Lu2ZrN3 (P-3m1)

This crystal was built from Y2ZrN3 (P-3m1) by replacing Y by Lu.

Method
The geometry is from r2SCAN (our DFT code, 500 eV cutoff) under symmetry constraints. Values from the hybrid HSE06 (our DFT code) follow a separate relaxation.

Computing times, on virtual CPUs of a shared AMD EPYC server
Method | k-points | One run
r2SCAN (our DFT code) | 12×12×4 | 40 s on 1 CPU
r2SCAN+SOC (our DFT code) | 12×12×4 | 97 s on 1 CPU
mBEEF (VASP) | 12×12×4 | not given
HSE06 (our DFT code) | 10×10×3 | 65 s on 2 CPUs
One run is the wall time to compute the 6-atom cell from scratch, at fixed geometry with those k-points, plus any analysis of its bands, orbitals and charges, which differs between methods.

The plasma energy is the unscreened one, from the bands' slopes on the Fermi surface, which was sampled on a fine grid of its own, and not on the k-mesh. It is not the plasmon's energy, which is shifted by transitions between bands. Among metals that have been measured, Drude fits to optical data mostly come within 10% of such values for simple and noble metals. They are up to about 40% lower for transition metals and their compounds, and lower still for strongly correlated ones. The mean over directions is a root mean square, and can be far from the value in any one direction: here the values in the basal plane and along c differ by a factor of up to 1.6. The resistivity is only the part that phonons cause in a perfect, ordered crystal, by the Boltzmann equation with harmonic phonons and no thermal expansion. In tests, half of 74 compounds measured 1.1 to 2 times r2SCAN's value, or 1.2 to 2.1 times PBEsol's, in part from their defects. A quarter measured more, carbides often several times as much, and a few about a third less than was computed. The mean over directions is the inverse of the mean conductivity, and is near a polycrystal's value. HSE06 tends to make a metal's bands too wide and its moments too large, so a GGA is often nearer to measurement.

Structure
data_Lu2ZrN3
_symmetry_space_group_name_H-M 'P-3m1'
_symmetry_Int_Tables_number 164
_cell_length_a 3.3
_cell_length_b 3.3
_cell_length_c 8.116
_cell_angle_alpha 90
_cell_angle_beta 90
_cell_angle_gamma 120
loop_
_atom_site_label
_atom_site_fract_x
_atom_site_fract_y
_atom_site_fract_z
N1 0 0 0.5
N2 0.6667 0.3333 0.1592
Lu1 0.3333 0.6667 0.3325
Zr1 0 0 0

Stability
At 0 K, r2SCAN finds no imaginary vibration in a supercell of 192 atoms.

Properties
Property | Method and value
Formation energy (eV/atom) | r2SCAN gives −2.059, HSE06 gives −1.892
Volume per atom (Å³) | r2SCAN gives 12.76, HSE06 gives 12.78
Resistivity from phonons at 300 K (mean over directions), in μΩ cm | r2SCAN gives 21.1
Drude plasma energy (mean over directions), in eV | r2SCAN gives 4.77

It has no band gap in r2SCAN, and the states at the Fermi level are mainly Zr d, Lu d and N p. It has none in HSE06 either.